Crystal record: Cd8S3Se5 (P2/m)

This crystal was modelled from Ge8S3Se5 (P2/m; itself made from GeSe by substitution) by replacing Ge by Cd.

Method
We optimised the atoms and lattice with plane-wave PBEsol in GPAW, keeping the symmetry. We then ran the hybrid HSEsol (VASP) on the result. For comparison we relaxed it with the machine-learned potential PET-OMAD-S.

Computing times, on virtual CPUs of a shared server
Method | k-points | One run
PBEsol (GPAW) | 4×6×2 | 6.2 min on 8 CPUs
TPSS (VASP) | 4×6×2 | not given
HSEsol (VASP) | 2×4×1 | not given
PET-OMAD-S | n/a | under 1 s on 1 CPU
One run is the wall time to compute the 16-atom cell from scratch, at fixed geometry with those k-points, plus any analysis of its bands, orbitals and charges, which differs between methods.

A machine-learned potential finds that this structure, once disturbed, distorts and gains at least 31 meV per atom. The formation energy's elemental references include the S8 molecule.

Structure
The crystal is monoclinic, P2/m (No. 10), with a = 6.788 Å, b = 3.913 Å, c = 12.986 Å, β = 100.0°. Its sites are S 1a (0, 0, 0), 2m (0.751, 0, 0.2476); Cd 2m (0.118, 0, 0.3728), 2n (0.630, 1/2, 0.3695), 2m (0.373, 0, 0.1244), 2n (0.877, 1/2, 0.1228); Se 1g (1/2, 0, 1/2), 2n (0.248, 1/2, 0.2481), 1f (0, 1/2, 1/2), 1e (1/2, 1/2, 0).

Stability
At 0 K, PET-OMAD-S finds no imaginary vibration in a supercell of 64 atoms.

Properties
Method | Band gap (eV) | Formation energy (eV/atom) | Volume per atom (Å³) | Bulk modulus (GPa)
PBEsol | 0.00 | −0.490 | 21.23 | n/a
HSEsol | 0.44 | n/a | n/a | n/a
PET-OMAD-S | n/a | −0.488 | 21.38 | 73

It has no band gap in PBEsol.